Relaxed structures from a DFT study of interstitial Cl in AlN (P63mc)

They can include metastable forms and reference structures, such as a clean host or a free molecule. Learned potentials proposed many of the starting structures, and made any amorphous part.

A periodic cell (Al32ClN32, charge -1), relaxed in r2SCAN:
65
Lattice="7.7677 2.6908 -4.9791 -1.5535 8.0724 -4.9791 7.7677 2.6908 4.9791" pbc="T T T"
Cl 5.28 10.213 -9.054
N 7.813 9.843 -7.994
Al 6.224 8.98 -7.262
Al 3.064 8.956 -7.206
N 4.608 9.821 -6.883
N 10.859 11.663 -5.756
N 4.656 6.302 -5.57
N 7.811 6.256 -5.566
N 9.399 8.975 -5.543
N 2.934 8.887 -5.258
N 6.37 8.904 -5.292
Al 4.64 9.856 -5.057
Al 7.703 4.436 -4.995
Al 6.252 7.094 -4.966
Al 9.329 7.188 -4.963
Al 7.882 9.899 -4.955
Al 10.923 9.95 -4.988
Al 3.084 7.101 -4.918
N 4.718 4.444 -3.07
N 1.594 4.484 -3.063
N 10.796 4.549 -3.056
N 3.134 7.088 -3.058
N 6.233 7.063 -3.119
N 9.315 7.21 -3.067
N 12.325 7.273 -3.111
N 7.876 9.932 -3.1
N 14.007 9.919 -3.067
N 10.896 9.951 -3.06
N 7.755 4.498 -3.017
N 4.666 9.877 -3.028
Al 6.36 8.89 -2.789
Al 3.002 8.914 -2.702
Al 0.036 3.613 -2.477
Al 3.147 3.577 -2.493
Al 9.308 3.587 -2.465
Al 4.696 6.248 -2.479
Al 7.79 6.278 -2.464
Al 10.859 6.319 -2.458
Al 9.359 8.998 -2.473
Al 12.431 9.034 -2.484
Al 1.588 6.255 -2.449
Al 6.223 3.57 -2.283
Al 4.711 9.896 -1.046
N 13.939 6.46 -0.929
N 6.359 8.853 -0.931
N 1.512 0.884 -0.581
N 3.107 3.591 -0.596
N 9.365 3.603 -0.578
N 4.678 6.324 -0.589
N 7.812 6.301 -0.578
N 10.889 6.29 -0.563
N 9.324 8.951 -0.58
N 6.223 3.741 -0.311
Al 7.851 4.544 0.019
Al 10.952 4.487 -0.007
Al 4.602 4.562 0.018
Al 6.248 7.217 -0.046
Al 9.34 7.184 0.022
Al 12.47 7.171 -0.042
Al 7.721 9.833 -0.021
Al 3 1.82 0.058
N 10.939 4.476 1.923
N 7.87 4.553 1.872
Al 6.208 3.76 2.189
Al 9.35 3.611 2.505

A periodic cell (Al32ClN32, charge +1), relaxed in r2SCAN:
65
Lattice="7.7677 2.6908 -4.9791 -1.5535 8.0724 -4.9791 7.7677 2.6908 4.9791" pbc="T T T"
Cl 5.736 10.011 -8.063
N 7.985 9.838 -8.025
Al 6.873 8.543 -7.136
N 4.681 6.303 -5.569
N 7.783 6.304 -5.586
N 3.118 8.987 -5.562
N 9.346 8.97 -5.556
N 10.812 11.646 -5.63
N 6.295 8.921 -5.436
Al 12.327 12.602 -5.176
Al 4.649 4.518 -4.976
Al 7.765 4.508 -4.96
Al 3.135 7.189 -4.982
Al 9.343 7.18 -4.962
Al 4.688 9.87 -4.981
Al 10.89 9.891 -4.963
Al 6.219 7.122 -4.881
Al 7.825 9.899 -4.9
N 5.617 2.11 -3.279
N 1.549 4.496 -3.053
N 10.869 4.517 -3.084
N 4.571 4.623 -3.077
N 7.757 4.578 -3.063
N 3.178 7.231 -3.1
N 9.347 7.201 -3.07
N 12.421 7.197 -3.073
N 14.07 9.765 -3.065
N 4.668 9.884 -3.073
N 10.901 9.898 -3.066
N 6.243 7.18 -3.024
N 7.806 9.867 -3.03
Al 3.105 3.598 -2.479
Al 9.339 3.614 -2.477
Al 6.101 3.82 -2.458
Al 1.744 6.279 -2.469
Al 7.809 6.332 -2.451
Al 10.884 6.296 -2.476
Al 3.09 8.996 -2.53
Al 6.232 8.979 -2.497
Al 9.357 8.97 -2.469
Al 12.459 8.986 -2.477
Al 4.675 6.36 -2.448
Al 10.722 11.647 -2.447
N 3.116 3.596 -0.589
N 6.201 3.601 -0.598
N 9.311 3.581 -0.592
N 4.671 6.301 -0.557
N 7.79 6.292 -0.562
N 10.882 6.285 -0.574
N 13.981 6.34 -0.625
N 6.193 8.976 -0.607
N 9.353 8.972 -0.581
N 1.546 0.895 -0.546
Al 3.104 1.815 0.013
Al 4.648 4.503 0.023
Al 7.771 4.484 -0.016
Al 10.848 4.494 0.005
Al 6.232 7.191 0.013
Al 9.337 7.186 0.018
Al 7.791 9.848 -0.002
N 7.776 4.42 1.876
N 10.779 4.496 1.909
Al 6.202 3.612 2.466
Al 9.294 3.564 2.531
Al 7.839 6.146 2.472

A periodic cell (Al32ClN32, atomic moments summing to 0.8 μB), relaxed in r2SCAN:
65
Lattice="7.7677 2.6908 -4.9791 -1.5535 8.0724 -4.9791 7.7677 2.6908 4.9791" pbc="T T T"
Cl 5.142 10.127 -8.948
N 7.794 9.844 -8.008
Al 3.016 8.927 -7.25
Al 6.274 8.94 -7.255
N 4.591 9.817 -6.978
N 10.846 11.653 -5.751
N 4.67 6.297 -5.571
N 7.809 6.269 -5.566
N 9.385 8.976 -5.554
N 3.002 8.923 -5.322
N 6.338 8.925 -5.326
Al 7.727 4.461 -4.992
Al 6.252 7.105 -4.958
Al 9.336 7.19 -4.969
Al 4.671 9.875 -5.013
Al 7.874 9.903 -4.957
Al 10.915 9.934 -4.997
Al 3.105 7.113 -4.936
N 1.589 4.489 -3.071
N 4.711 4.458 -3.07
N 10.808 4.538 -3.074
N 3.128 7.104 -3.077
N 6.238 7.086 -3.106
N 9.325 7.201 -3.073
N 12.351 7.259 -3.103
N 7.869 9.924 -3.099
N 10.897 9.934 -3.071
N 14.008 9.912 -3.066
N 7.749 4.489 -3.029
N 4.67 9.877 -3.002
Al 2.997 8.912 -2.678
Al 6.363 8.899 -2.738
Al 0.041 3.611 -2.48
Al 3.139 3.587 -2.497
Al 9.31 3.589 -2.474
Al 1.584 6.26 -2.462
Al 4.689 6.264 -2.482
Al 7.798 6.279 -2.47
Al 10.868 6.311 -2.465
Al 9.36 8.985 -2.481
Al 12.437 9.024 -2.484
Al 6.212 3.639 -2.275
Al 4.688 9.883 -1.019
N 13.969 6.421 -0.872
N 6.339 8.894 -0.874
N 1.526 0.887 -0.575
N 3.116 3.596 -0.601
N 9.355 3.604 -0.585
N 4.681 6.321 -0.59
N 7.807 6.304 -0.583
N 10.896 6.289 -0.57
N 9.337 8.962 -0.587
N 6.227 3.713 -0.347
Al 3.026 1.828 0.042
Al 7.849 4.546 0.022
Al 10.938 4.488 -0.015
Al 4.609 4.558 0.022
Al 6.246 7.218 -0.036
Al 9.346 7.186 0.013
Al 12.472 7.17 -0.035
Al 7.75 9.839 -0.019
N 7.859 4.547 1.877
N 10.926 4.482 1.914
Al 6.218 3.755 2.242
Al 9.344 3.607 2.504

A periodic cell (Al32ClN32, charge +1), relaxed in r2SCAN:
65
Lattice="7.7677 2.6908 -4.9791 -1.5535 8.0724 -4.9791 7.7677 2.6908 4.9791" pbc="T T T"
N 4.633 9.88 -8.023
N 7.677 9.931 -8.042
Al 3.107 8.957 -7.435
Al 6.174 8.991 -7.419
N 7.667 6.267 -5.719
N 9.278 9.058 -5.717
N 4.64 6.285 -5.536
N 3.104 8.976 -5.541
N 6.199 8.975 -5.526
N 10.878 11.645 -5.52
Al 7.761 4.544 -4.96
Al 6.211 7.179 -4.967
Al 10.819 9.838 -4.96
Al 7.76 9.863 -4.966
Al 4.716 4.518 -4.917
Al -0.079 7.232 -4.926
Al 3.135 7.214 -4.926
Al 4.649 9.87 -4.941
Al 12.413 12.564 -4.937
Cl 9.789 6.901 -3.913
N 4.709 4.519 -3.056
N 3.144 7.209 -3.063
N 13.877 9.91 -3.064
N 10.901 4.475 -3
N 7.763 4.55 -3.036
N 6.208 7.174 -3.045
N 12.446 7.154 -3.001
N 10.814 9.835 -3.035
N 4.659 9.863 -3.046
N 7.765 9.869 -3.044
N 1.517 4.504 -2.944
Al 3.2 3.532 -2.647
Al 1.522 6.449 -2.626
Al 6.223 3.591 -2.456
Al 6.207 8.971 -2.469
Al 9.302 3.628 -2.445
Al 4.645 6.285 -2.447
Al 3.136 8.963 -2.433
Al 12.382 8.962 -2.446
Al 7.624 6.249 -2.275
N 9.212 7.236 -2.342
Al 9.274 9.104 -2.275
Al 11.014 6.195 -2.221
Al 1.474 4.529 -0.971
N 3.162 3.553 -0.763
N 6.202 3.582 -0.563
N 9.303 3.598 -0.556
N 6.191 8.981 -0.574
N 1.54 0.937 -0.55
N 4.618 6.267 -0.55
N 13.994 6.28 -0.543
N 7.688 6.264 -0.387
N 10.912 6.255 -0.361
N 9.291 9.041 -0.387
Al 3.111 1.803 0.022
Al 4.651 4.473 0.021
Al 9.293 7.189 0.038
Al 7.744 4.438 0.052
Al 10.872 4.417 0.062
Al 6.124 7.213 0.052
N 7.754 4.432 1.915
N 10.867 4.422 1.923
Al 7.601 6.217 2.351
Al 6.231 3.561 2.545
Al 9.305 3.595 2.532

A periodic cell (Al32ClN32, atomic moments summing to 0.7 μB), relaxed in r2SCAN:
65
Lattice="7.7677 2.6908 -4.9791 -1.5535 8.0724 -4.9791 7.7677 2.6908 4.9791" pbc="T T T"
N 7.725 9.843 -8.062
N 4.623 9.866 -8.037
Al 6.18 8.966 -7.462
N 7.769 6.302 -5.553
N 4.643 6.369 -5.588
N 9.28 8.927 -5.556
N 6.176 8.97 -5.568
N 10.941 11.581 -5.592
N 3.045 8.987 -5.544
Al 7.783 4.494 -4.975
Al -0.036 7.195 -4.972
Al 3.082 7.189 -4.967
Al 6.187 7.198 -4.966
Al 7.715 9.85 -4.968
Al 10.852 9.816 -4.976
Al 4.62 9.866 -4.991
Al 12.424 12.533 -4.958
Al 9.212 7.221 -4.752
Al 3.085 3.579 -3.548
N 4.733 4.531 -3.355
N 1.457 4.52 -3.317
N 7.737 4.477 -3.082
N 3.078 7.126 -3.076
N 6.154 7.172 -3.073
N 4.642 9.857 -3.095
N 7.717 9.881 -3.074
N 10.85 9.858 -3.083
N 13.965 9.88 -3.082
N 10.857 4.356 -2.829
N 9.172 7.239 -2.818
N 12.517 7.224 -2.819
Al 9.234 3.526 -2.467
Al 6.141 3.601 -2.515
Al 1.517 6.223 -2.523
Al 4.62 6.208 -2.524
Al 7.654 6.244 -2.454
Al 10.847 6.274 -2.502
Al 3.153 8.892 -2.469
Al 6.189 8.958 -2.484
Al 12.423 9.043 -2.462
Al 9.275 9.052 -2.455
Al 10.809 11.678 -2.518
Cl 3.236 3.432 -1.468
N 1.576 0.926 -0.575
N 9.211 3.528 -0.615
N 6.141 3.598 -0.564
N 4.623 6.209 -0.579
N 7.654 6.227 -0.597
N 14.064 6.224 -0.605
N 6.204 8.952 -0.587
N 9.291 9.057 -0.599
N 10.852 6.269 -0.524
Al 10.854 4.315 -0.259
Al 9.158 7.247 -0.221
Al 12.546 7.243 -0.25
Al 7.722 4.465 0.013
Al 6.158 7.163 0.008
Al 3.081 1.746 0.219
Al 4.676 4.506 0.223
N 3.034 3.63 0.536
N 10.854 4.354 1.612
N 7.779 4.498 1.905
Al 6.285 3.554 2.516
Al 9.345 3.619 2.455
Al 7.783 6.303 2.458

A periodic cell (Al32ClN32, charge -1), relaxed in r2SCAN:
65
Lattice="7.7677 2.6908 -4.9791 -1.5535 8.0724 -4.9791 7.7677 2.6908 4.9791" pbc="T T T"
N 7.755 9.811 -8.032
Al 3.096 8.951 -7.204
Al 6.212 8.95 -7.246
N 4.643 9.82 -6.79
N 10.805 11.616 -5.835
N 7.805 6.228 -5.566
N 4.659 6.266 -5.573
N 9.383 8.947 -5.561
N 6.384 8.863 -5.264
N 2.936 8.865 -5.244
Al 7.701 4.414 -5.012
Al 6.247 7.06 -4.957
Al 9.321 7.164 -4.969
Al 4.656 9.843 -4.998
Al 7.879 9.877 -4.954
Al 10.905 9.936 -5.008
Al 3.086 7.069 -4.933
Cl 12.645 12.639 -4.046
N 4.709 4.419 -3.066
N 7.716 4.424 -3.053
N 1.58 4.457 -3.074
N 10.762 4.523 -3.075
N 3.114 7.047 -3.079
N 6.224 7.032 -3.106
N 9.3 7.178 -3.073
N 12.312 7.246 -3.101
N 7.881 9.911 -3.101
N 10.896 9.937 -3.065
N 14.003 9.891 -3.064
N 4.665 9.853 -3.03
Al 2.973 8.879 -2.75
Al 6.372 8.861 -2.789
Al 9.279 3.549 -2.483
Al 0.03 3.588 -2.477
Al 3.137 3.555 -2.5
Al 1.558 6.231 -2.47
Al 4.677 6.221 -2.48
Al 7.778 6.223 -2.48
Al 10.844 6.285 -2.462
Al 9.362 8.973 -2.481
Al 12.426 9.009 -2.486
Al 6.207 3.54 -2.265
Al 4.692 9.863 -1.085
N 13.961 6.417 -0.926
N 6.351 8.858 -0.922
N 1.502 0.85 -0.584
N 3.099 3.569 -0.602
N 9.344 3.575 -0.593
N 4.664 6.309 -0.59
N 7.801 6.273 -0.593
N 10.889 6.26 -0.566
N 9.326 8.918 -0.591
N 6.212 3.739 -0.281
Al 2.991 1.796 0.045
Al 4.589 4.546 0.024
Al 7.844 4.524 0.025
Al 10.943 4.451 -0.026
Al 9.334 7.15 0.011
Al 12.478 7.132 -0.041
Al 6.237 7.203 -0.048
Al 7.73 9.8 -0.042
N 7.877 4.53 1.877
N 10.95 4.451 1.919
Al 6.208 3.747 2.182
Al 9.359 3.586 2.501

A periodic cell (Al32ClN32, charge -1), relaxed in r2SCAN:
65
Lattice="7.7677 2.6908 -4.9791 -1.5535 8.0724 -4.9791 7.7677 2.6908 4.9791" pbc="T T T"
N 4.62 9.887 -8.022
N 7.64 9.954 -8.037
Al 3.095 8.935 -7.43
Al 6.165 8.996 -7.409
N 7.64 6.238 -5.842
N 9.291 9.096 -5.842
N 4.651 6.287 -5.54
N 3.121 8.991 -5.541
N 6.21 8.969 -5.514
N 10.893 11.626 -5.531
Al 7.771 4.577 -4.98
Al 6.255 7.159 -4.981
Al 7.801 9.835 -4.981
Al 10.795 9.814 -4.98
Al 4.749 4.515 -4.921
Al 3.162 7.245 -4.912
Al -0.092 7.269 -4.914
Al 4.657 9.866 -4.939
Al 12.407 12.567 -4.939
Cl 9.363 7.147 -4.007
N 4.756 4.551 -3.069
N 3.194 7.241 -3.06
N 13.839 9.93 -3.057
N 1.537 4.492 -2.999
N 10.879 4.532 -3.028
N 7.767 4.572 -3.029
N 12.387 7.145 -3.028
N 6.266 7.165 -3.029
N 7.8 9.823 -3.03
N 10.796 9.819 -3.028
N 4.665 9.861 -3.044
Al 3.247 3.504 -2.753
Al 1.531 6.453 -2.743
Al 6.236 3.611 -2.45
Al 9.301 3.649 -2.453
Al 6.224 8.961 -2.47
Al 12.363 8.953 -2.453
Al 4.682 6.298 -2.445
Al 3.117 8.993 -2.442
Al 7.761 6.3 -2.215
Al 10.857 6.286 -2.231
Al 9.297 8.961 -2.215
N 9.31 7.18 -1.767
Al 1.55 4.484 -1.057
N 3.225 3.517 -0.882
N 1.537 0.959 -0.554
N 6.2 3.561 -0.562
N 9.307 3.588 -0.562
N 4.597 6.258 -0.554
N 14.019 6.276 -0.552
N 6.191 8.98 -0.572
N 7.59 6.201 -0.238
N 11.025 6.188 -0.247
N 9.297 9.159 -0.238
Al 3.112 1.854 -0.013
Al 4.609 4.447 -0.013
Al 9.304 7.183 0.02
Al 7.733 4.399 0.067
Al 10.891 4.388 0.058
Al 6.085 7.204 0.065
N 7.752 4.372 1.919
N 10.862 4.365 1.91
Al 7.603 6.207 2.236
Al 6.196 3.563 2.537
Al 9.312 3.555 2.534

A periodic cell (Al32ClN32, atomic moments summing to 0.8 μB), relaxed in r2SCAN:
65
Lattice="7.7677 2.6908 -4.9791 -1.5535 8.0724 -4.9791 7.7677 2.6908 4.9791" pbc="T T T"
N 4.627 9.884 -8.023
N 7.659 9.941 -8.037
Al 3.099 8.948 -7.432
Al 6.169 8.993 -7.412
N 7.665 6.254 -5.79
N 9.29 9.065 -5.788
N 4.649 6.289 -5.541
N 3.113 8.986 -5.541
N 6.206 8.972 -5.518
N 10.886 11.635 -5.529
Al 7.768 4.562 -4.973
Al 6.243 7.167 -4.978
Al 7.787 9.841 -4.978
Al 10.806 9.824 -4.974
Al 4.734 4.517 -4.928
Al 3.156 7.237 -4.913
Al -0.087 7.255 -4.916
Al 4.654 9.868 -4.94
Al 12.411 12.565 -4.94
Cl 9.508 7.054 -3.934
N 4.738 4.539 -3.075
N 3.173 7.23 -3.058
N 13.86 9.921 -3.058
N 1.533 4.494 -2.982
N 10.882 4.516 -3.021
N 7.764 4.561 -3.03
N 6.249 7.168 -3.037
N 12.402 7.15 -3.022
N 7.79 9.835 -3.038
N 10.804 9.828 -3.03
N 4.663 9.863 -3.044
Al 3.232 3.513 -2.721
Al 1.53 6.445 -2.692
Al 6.227 3.601 -2.453
Al 9.301 3.637 -2.453
Al 6.217 8.966 -2.47
Al 12.373 8.958 -2.453
Al 4.668 6.292 -2.449
Al 3.121 8.986 -2.441
Al 7.685 6.265 -2.227
Al 10.907 6.258 -2.242
Al 9.29 9.046 -2.226
N 9.262 7.21 -1.926
Al 1.538 4.491 -1.027
N 3.213 3.524 -0.854
N 1.54 0.948 -0.554
N 6.201 3.57 -0.561
N 9.305 3.588 -0.562
N 4.608 6.261 -0.554
N 14.007 6.278 -0.55
N 6.194 8.978 -0.572
N 7.633 6.224 -0.292
N 10.968 6.222 -0.31
N 9.299 9.11 -0.292
Al 3.11 1.84 -0.003
Al 4.62 4.455 -0.003
Al 9.299 7.186 0.013
Al 7.738 4.407 0.065
Al 10.881 4.401 0.051
Al 6.099 7.208 0.063
N 7.751 4.396 1.92
N 10.864 4.386 1.904
Al 7.608 6.211 2.286
Al 6.204 3.564 2.538
Al 9.31 3.57 2.53

A periodic cell (Al78ClN78, charge -1), relaxed in r2SCAN:
157
Lattice="10.8748 2.6908 4.9791 6.2141 5.3816 -9.9581 -1.5535 8.0724 9.9581" pbc="T T T"
Al 7.757 6.275 -7.426
N 4.566 4.428 -6.904
N 10.893 6.289 -5.552
N 7.779 6.28 -5.518
N 4.658 6.436 -5.36
Al 4.619 4.471 -5.058
Al 9.334 7.184 -4.964
Al 12.472 7.177 -4.973
Al 7.821 4.488 -4.892
Al 6.241 7.215 -4.91
Cl 16.222 7.571 -4.043
N 4.639 4.481 -3.087
N 9.33 7.193 -3.069
N 12.455 7.159 -3.062
N 14.015 9.828 -3.084
N 7.771 9.872 -3.062
N 10.893 9.851 -3.064
N 7.801 4.502 -2.996
N 6.241 7.183 -3.023
Al 3.092 3.581 -2.517
Al 6.194 3.589 -2.541
Al 4.653 6.272 -2.518
Al 7.782 6.3 -2.461
Al 10.875 6.301 -2.479
Al 6.22 8.962 -2.462
Al 9.327 8.977 -2.466
Al 12.457 8.951 -2.464
Al 15.528 8.953 -2.283
Al 13.91 6.243 -2.235
N 4.785 11.527 -0.884
N 1.517 0.876 -0.579
N 3.087 3.576 -0.59
N 6.18 3.589 -0.628
N 4.644 6.285 -0.592
N 7.751 6.303 -0.578
N 10.82 6.304 -0.589
N 6.214 8.966 -0.565
N 9.307 8.978 -0.565
N 12.417 8.964 -0.554
N 7.755 11.667 -0.562
N 10.853 11.652 -0.579
N 13.948 11.654 -0.608
N 13.774 6.169 -0.332
Al 7.715 4.504 -0.069
Al 3.069 1.783 0.003
Al 4.633 4.488 -0.02
Al 10.91 4.512 -0.038
Al 3.104 7.195 0.008
Al 6.192 7.181 0.007
Al 9.288 7.184 0.027
Al 4.664 9.892 -0.006
Al 7.753 9.875 0.029
Al 10.861 9.864 0.027
Al 6.148 12.529 0.026
Al 9.303 12.547 0.034
Al 12.411 12.533 -0.017
Al 12.342 7.181 0.105
Al 13.949 9.891 0.081
N 7.682 4.532 1.804
N 10.921 4.522 1.835
N 15.533 12.466 1.817
N 3.088 1.797 1.913
N 6.161 1.816 1.855
N 1.558 4.5 1.905
N 4.637 4.501 1.894
N 3.104 7.211 1.91
N 6.189 7.199 1.911
N 9.3 7.168 1.929
N 4.651 9.921 1.919
N 7.765 9.867 1.932
N 10.852 9.864 1.931
N 12.414 12.518 1.87
N 9.33 12.557 1.933
N -0.008 1.826 1.971
N 12.378 7.201 1.989
N 13.936 9.873 1.969
N 6.242 12.535 1.982
Al 9.293 3.751 2.271
Al 12.302 14.292 2.372
Al 3.098 3.592 2.494
Al 6.188 3.602 2.47
Al 1.565 6.287 2.482
Al 4.645 6.293 2.495
Al 7.731 6.292 2.497
Al 10.855 6.277 2.541
Al 3.107 9.011 2.516
Al 6.193 8.993 2.51
Al 9.305 8.962 2.522
Al 10.868 11.649 2.521
Al 7.78 11.658 2.542
Al 13.977 11.658 2.507
Al 9.294 14.358 2.5
Al 12.402 8.979 2.551
Al 4.646 11.666 2.714
Al 14.018 15.273 4.01
N 9.264 3.763 4.085
N 12.404 14.345 4.25
N 0.037 3.612 4.396
N 3.118 3.592 4.399
N 6.216 3.586 4.376
N 1.574 6.275 4.375
N 4.66 6.272 4.4
N 7.749 6.288 4.402
N 10.86 6.264 4.432
N 3.105 8.973 4.426
N 6.219 8.952 4.417
N 9.319 8.967 4.422
N 12.416 8.978 4.44
N 7.812 11.659 4.442
N 10.897 11.672 4.422
N 13.981 11.683 4.403
N 4.793 11.59 4.623
Al 7.783 4.475 4.949
Al 10.813 4.438 5.001
Al 1.571 4.497 4.991
Al 4.673 4.478 4.99
Al 3.111 7.172 4.99
Al 6.21 7.168 4.997
Al 9.312 7.167 5.003
Al 12.419 7.166 4.987
Al 7.763 9.865 5.011
Al 10.869 9.874 5.009
Al 9.345 12.569 5.008
Al 12.45 12.608 4.996
Al 1.52 9.802 5.074
Al 4.678 9.828 5.067
N 0.051 7.186 6.806
N 3.116 7.154 6.891
N 6.215 7.162 6.9
N 9.315 7.175 6.907
N 7.763 9.864 6.922
N 10.865 9.866 6.905
N 9.327 12.567 6.913
N 12.425 12.596 6.901
N 1.551 9.817 6.955
N 4.658 9.819 6.956
Al 7.768 6.242 7.461
Al 1.56 6.28 7.494
Al 4.662 6.261 7.483
Al 10.891 6.29 7.485
Al 3.098 8.936 7.514
Al -0.017 8.951 7.487
Al 6.217 8.95 7.507
Al 9.316 8.962 7.489
Al 7.78 11.66 7.508
Al 10.888 11.665 7.468
N 10.868 11.629 9.349
N 3.08 8.948 9.4
N 6.207 8.969 9.417
N 9.309 8.953 9.405
N 7.767 11.655 9.423
Al 9.316 7.115 9.907
Al 4.618 9.883 9.921
Al 10.898 9.857 9.912
Al 7.762 9.858 9.974
N 7.761 9.862 11.935
Al 9.448 8.866 12.241

A periodic cell (Al78ClN78, charge +1), relaxed in r2SCAN:
157
Lattice="10.8748 2.6908 4.9791 6.2141 5.3816 -9.9581 -1.5535 8.0724 9.9581" pbc="T T T"
Al 7.611 6.209 -7.624
Al 9.256 7.213 -5.976
N 10.948 6.238 -5.781
N 7.678 6.261 -5.748
N 4.647 6.283 -5.565
Al 4.669 4.493 -4.962
Al 7.77 4.528 -4.989
Al 6.211 7.179 -5.004
Al 12.431 7.163 -4.98
Cl 9.814 6.896 -3.948
N 4.664 4.495 -3.057
N 7.78 4.534 -3.073
N 6.214 7.175 -3.089
N 15.547 7.177 -3.064
N 10.836 9.838 -3.07
N 7.769 9.867 -3.091
N 13.945 9.864 -3.07
N 12.458 7.152 -3.034
Al 3.121 3.59 -2.452
Al 6.226 3.596 -2.497
Al 4.644 6.298 -2.491
Al 14.017 6.272 -2.456
Al 6.214 8.971 -2.482
Al 12.411 8.956 -2.463
Al 15.497 8.975 -2.487
N 9.215 7.239 -2.41
Al 7.632 6.242 -2.316
Al 11.037 6.189 -2.252
Al 9.287 9.109 -2.316
N 6.228 3.598 -0.605
N 4.654 6.304 -0.593
N 13.995 6.277 -0.554
N 6.213 8.973 -0.575
N 12.418 8.963 -0.561
N 4.647 11.654 -0.594
N 7.758 11.65 -0.606
N 10.889 11.654 -0.599
N 13.981 11.663 -0.587
N 1.548 0.901 -0.538
N 3.111 3.592 -0.538
N 7.712 6.263 -0.453
N 9.311 9.031 -0.454
N 10.929 6.251 -0.418
Al 3.1 1.799 0.015
Al 4.69 4.513 -0.028
Al 3.101 7.186 0.015
Al 9.317 7.182 0.026
Al 4.652 9.867 0.012
Al 13.976 9.875 0.006
Al 6.204 12.53 -0.028
Al 9.323 12.522 -0.036
Al 10.885 4.447 0.085
Al 7.765 4.469 0.061
Al 6.181 7.197 0.067
Al 12.471 7.188 0.084
Al 7.738 9.886 0.066
Al 10.891 9.885 0.06
N -0.073 1.822 1.847
N 1.499 4.526 1.847
N 9.326 12.507 1.848
N 4.702 4.525 1.857
N 7.767 4.477 1.944
N 3.103 7.174 1.917
N 9.314 7.184 1.926
N 4.652 9.86 1.915
N 7.749 9.877 1.95
N 10.885 9.871 1.942
N 13.976 9.88 1.903
N 6.204 12.509 1.857
N 12.425 12.563 1.903
N 15.539 12.554 1.9
N 3.087 1.805 1.997
N 10.873 4.468 1.967
N 6.201 7.198 1.95
N 12.45 7.187 1.966
Al 3.096 3.755 2.333
Al 9.431 14.289 2.314
Al 6.212 3.588 2.499
Al 9.31 3.573 2.518
Al 1.536 6.297 2.496
Al 4.662 6.298 2.517
Al 7.763 6.284 2.503
Al 10.867 6.287 2.489
Al 3.108 8.965 2.513
Al 6.203 8.982 2.534
Al 9.316 8.976 2.505
Al 12.436 8.988 2.518
Al 4.656 11.642 2.506
Al 7.767 11.667 2.502
Al 10.885 11.657 2.507
Al 13.981 11.669 2.498
Al 12.443 14.353 2.494
N 3.079 3.674 4.209
N -0.003 3.59 4.375
N 6.182 3.572 4.401
N 9.292 3.576 4.404
N 1.547 6.286 4.399
N 4.652 6.272 4.413
N 7.755 6.276 4.403
N 10.854 6.293 4.38
N 3.107 8.972 4.414
N 6.209 8.98 4.424
N 9.312 8.985 4.406
N 12.426 8.993 4.402
N 4.669 11.666 4.409
N 7.771 11.695 4.404
N 10.877 11.667 4.405
N 13.978 11.666 4.398
N 12.429 14.349 4.397
Al 10.829 4.505 4.943
Al 12.396 7.2 4.943
Al 1.552 4.483 4.954
Al 4.622 4.466 4.971
Al 7.74 4.483 4.987
Al 3.102 7.178 4.994
Al 6.208 7.176 4.987
Al 9.302 7.187 4.981
Al 1.558 9.866 5.015
Al 4.658 9.873 5.002
Al 7.763 9.888 4.992
Al 10.867 9.875 4.992
Al 9.335 12.567 4.982
Al 12.43 12.559 4.999
Al 13.978 15.243 4.993
N -0.007 7.182 6.898
N 3.105 7.178 6.899
N 6.208 7.177 6.882
N 9.298 7.19 6.881
N 1.554 9.869 6.922
N 4.658 9.872 6.902
N 7.763 9.893 6.891
N 10.866 9.872 6.89
N 9.355 12.551 6.926
N 12.436 12.555 6.903
Al 1.541 6.283 7.459
Al 4.668 6.275 7.463
Al 7.756 6.281 7.472
Al 10.848 6.295 7.451
Al 0.003 8.967 7.506
Al 3.108 8.971 7.491
Al 6.221 8.971 7.464
Al 9.311 8.98 7.476
Al 10.895 11.642 7.502
Al 7.776 11.679 7.495
N 3.102 8.97 9.412
N 6.226 8.968 9.357
N 9.322 8.974 9.377
N 7.77 11.673 9.399
N 10.883 11.659 9.404
Al 4.69 9.88 9.92
Al 6.218 7.18 9.958
Al 9.32 7.177 9.957
Al 7.77 9.866 9.963
Al 10.873 9.864 9.975
N 4.705 9.89 11.805
N 7.772 9.864 11.861
Al 9.315 8.964 12.448
